Orthorhombic FeSnAs from first principles

This crystal was modelled from FeSbAs (Pmn21; itself made from FeSb2 by substitution) by replacing Sb by Sn.

How was it computed?
The geometry is from PBEsol (VASP, 450 eV cutoff) under symmetry constraints. Single-point runs followed with r2SCAN (VASP). Values from the machine-learned potential PET-OMat-S follow a separate relaxation.

Computing times, on virtual CPUs of a shared server
Method | k-points | One run
PBEsol (VASP) | 13×7×6 | 3 min on 1 CPU
r2SCAN (VASP) | 13×7×6 | 3.8 min on 1 CPU
PET-OMat-S | n/a | under 1 s on 1 CPU
One run is the wall time to compute the 6-atom cell from scratch, at fixed geometry with those k-points, plus any analysis of its bands, orbitals and charges, which differs between methods.

The density of states is a broadened average over interpolated bands, and can be 20% or more from the value at the Fermi level itself. The properties listed below are for a state with no moment on Fe.

Where are the atoms?
The crystal is orthorhombic (Pmn21). Its primitive cell in POSCAR format:
FeSnAs
1.0
2.9983 0 0
0 5.7108 0
0 0 6.0842
Fe As Sn
2 2 2
Direct
0 0.7096 0.9911
0.5 0.2904 0.4911
0 0.5423 0.6503
0.5 0.4577 0.1503
0 0.9438 0.3585
0.5 0.0562 0.8585

What does the calculation predict?
Formation energy (eV/atom): PBEsol gives −0.090, PET-OMat-S gives −0.030
Volume per atom (Å³): PBEsol gives 17.36, PET-OMat-S gives 18.37
Bulk modulus (GPa): PET-OMat-S gives 82
Density of states at E_F (states/eV per atom): PBEsol gives 0.72, r2SCAN gives 0.63

It has no band gap in PBEsol, and the states at the Fermi level are mainly Fe d.

What is known of its stability?
At 0 K, PET-OMat-S finds a vibration that is very soft or unstable.